Relaxed structures: YAlO3

The amount of Cd in YAlO3 was varied, by putting it in place of one Al atom in cells of 40 and 20 atoms. In each cell the atoms and the lattice relaxed.

Cd substituting for Al in YAlO3 (R-3c), 12.5% Cd, spin-polarized, relaxed in PBEsol (VASP):
{"group": "R-3", "cell": {"a": 10.722, "c": 12.674}, "sites": [["Al", "3a", 0, 0, 0], ["Al", "9d", 0, 0.5, 0.5], ["Al", "9e", 0, 0.5, 0], ["Cd", "3b", 0, 0, 0.5], ["O", "18f", 0.0012, 0.7115, 0.7535], ["O", "18f", 0.0095, 0.2084, 0.7406], ["O", "18f", 0.0456, 0.8819, 0.9154], ["O", "18f", 0.047, 0.1976, 0.4249], ["Y", "6c", 0, 0, 0.2349], ["Y", "18f", 0.0027, 0.5033, 0.7505]]}

Cd substituting for Al in YAlO3 (R-3c), 25% Cd, spin-polarized, relaxed in PBEsol (VASP):
20
Lattice="-5.3713 0 0 2.6856 -4.6516 0 0 3.1011 9.0046" pbc="T T T"
Cd -0.015 0.007 0.027
O -3.272 -2.914 1.183
O -1.229 -1.354 1.183
O -3.601 -0.364 1.183
Y -0.015 -3.094 1.631
Al -2.701 -1.544 2.39
O -1.561 -2.719 3.385
O 1.083 -1.943 3.385
O -2.252 0.031 3.385
Y -0.015 0.007 3.677
Al -2.701 1.557 4.592
O -0.476 -1.482 5.463
O -3.867 0.352 5.463
O -1.074 1.15 5.463
Y -2.701 -1.544 5.836
Al -0.015 0.007 6.67
O 0.999 -1.279 7.566
O -1.635 -0.228 7.566
O 0.591 1.527 7.566
Y -2.701 1.557 8.296
